Relaxed structures: Fe3Ni

One point defect at a time was put into Fe3Ni: Ni vacancy; B interstitial. The perfect cell has 32 atoms. Its lattice was held, and the atoms relaxed.

A neutral Ni vacancy in Fe3Ni (Pm-3m), 32-atom cell, spin-polarized, relaxed in PBEsol (VASP):
{"group": "Pm-3m", "cell": {"a": 6.97}, "sites": [["Fe", "12i", 0, 0.2417, 0.2417], ["Fe", "12j", 0.2464, 0.2464, 0.5], ["Ni", "1b", 0.5, 0.5, 0.5], ["Ni", "3c", 0, 0.5, 0.5], ["Ni", "3d", 0, 0, 0.5]]}

A neutral B interstitial in Fe3Ni (Pm-3m), 32-atom cell, spin-polarized, relaxed in PBEsol (VASP):
{"group": "Pm-3m", "cell": {"a": 6.97}, "sites": [["B", "1a", 0, 0, 0], ["Fe", "6e", 0, 0, 0.2761], ["Fe", "6f", 0.2548, 0.5, 0.5], ["Fe", "12h", 0, 0.258, 0.5], ["Ni", "8g", 0.2504, 0.2504, 0.2504]]}
